Crystal record: AlBiTaNbO8 (P2)

AlBiTaNbO8 was built from InTaO4 (P2/c) by replacing In by Bi, then making a 1 + 1 superlattice of Ta and Nb (001) planes, then replacing 50% of the Bi by Al in an ordered pattern.

VASP relaxed the cell in r2SCAN, with PBE PAW potentials (O, Al, Nb_sv, Ta_pv, Bi_d), a 520 eV cutoff, Gaussian smearing of 0.02 eV. That geometry also served for the hybrid HSE06 (VASP). A copy was also relaxed with PBEsol (VASP).

Computing times, on virtual CPUs of a shared Intel Xeon server
Method | k-points | One run
r2SCAN (VASP) | 5×5×5 | 6.7 min on 1 CPU
PBEsol (VASP) | 5×5×5 | 3.3 min on 1 CPU
TASK (VASP) | 5×5×5 | 4 min on 1 CPU
mBJ (VASP) | 5×5×5 | 20 min on 1 CPU
r2SCANh (VASP) | 3×3×3 | 4.2 min on 16 CPUs
HSE06 (VASP) | 3×3×3 | 4.3 min on 16 CPUs
HSE06+BSE (VASP) | 6×5×5 | 23 min on 16 CPUs
One run is the wall time to compute the 12-atom cell from scratch, at fixed geometry with those k-points, plus any analysis of its bands, orbitals and charges, which differs between methods. The time of a method with +BSE in its name includes its semilocal bands and screening, but not the run whose gap it borrows.

Spin-orbit coupling is left out of the properties listed below, though the crystal holds Bi. Optical values are for the mean permittivity over polarisations, from direct transitions, broadened by 0.1 eV or more, and lack excitons, local fields and phonons. They have a k-mesh of their own (8×8×8), which can leave them a few per cent off. For HSE06 they come from the transitions of r2SCAN, all moved by the difference between the direct gaps, which can jump by a few tenths of an eV where that gap changes its k-point or its bands. The onset of absorption is not the band gap. In tests on known crystals, it was typically 23% too low in PBEsol and 8% too low in r2SCAN, but 9% too high with the hybrid HSE06. In tests on transparent crystals, the index at 589 nm was typically 11% too high in PBEsol and 6% too high in r2SCAN, and 3 or 4% off with the hybrid HSE06.

The crystal is monoclinic (P2). Its primitive cell in fractional coordinates:
a, b, c = 4.847, 5.138, 5.741 Å; α, β, γ = 90°, 90°, 91.35°
O 0.7716 0.9371 0.8646
O 0.2381 0.1313 0.1007
O 0.2284 0.5629 0.8646
O 0.7619 0.3687 0.1007
O 0.746 0.4341 0.6242
O 0.3204 0.5634 0.4068
O 0.254 0.0659 0.6242
O 0.6796 0.9366 0.4068
Al 0 0.25 0.8206
Bi 0 0.75 0.1796
Nb 0.5 0.25 0.3228
Ta 0.5 0.75 0.6843

At 0 K, PBEsol finds it unstable against strain.

Property | Method and value
Band gap (eV) | r2SCAN gives 2.83, HSE06 gives 3.62, PBEsol gives 2.45
Formation energy (eV/atom) | r2SCAN gives −2.691, PBEsol gives −2.538
Volume per atom (Å³) | r2SCAN gives 11.91, PBEsol gives 11.85
Onset of strong absorption (10 per μm), in eV | r2SCAN gives 3.45, HSE06 gives 4.09, PBEsol gives 3.11
Reflectance at 589 nm (%) | r2SCAN gives 18.0, HSE06 gives 15.8, PBEsol gives 21.0

In r2SCAN the gap is indirect; the valence edge is mainly O p; the conduction edge is mainly Nb d and Ta d. Excitons were added by the Bethe-Salpeter equation (HSE06+BSE, in VASP), on r2SCAN bands moved rigidly to the gap of HSE06. In tests, such excitons' binding energies lay 10 to 90% above those of published calculations. The ions are held still. In a polar crystal their screening weakens the real binding, at times severalfold if it is well under 1 eV. The equation's k-mesh and limited bands can put its refractive index 5% off, or 10% near the absorption edge. HSE06's gap is often 1 to 3 eV too narrow in a wide-gap crystal, and about 1 eV in a thin film, which puts the excitons too low by as much, and an index up to 15% too high. In HSE06+BSE, the lowest direct exciton's binding energy is 0.47 eV, the lowest bright exciton's energy is 3.24 eV, the onset of strong absorption is 3.19 eV and the mean refractive index at 589 nm is 2.46. The binding energy counts from the smallest direct gap, and that exciton is bright.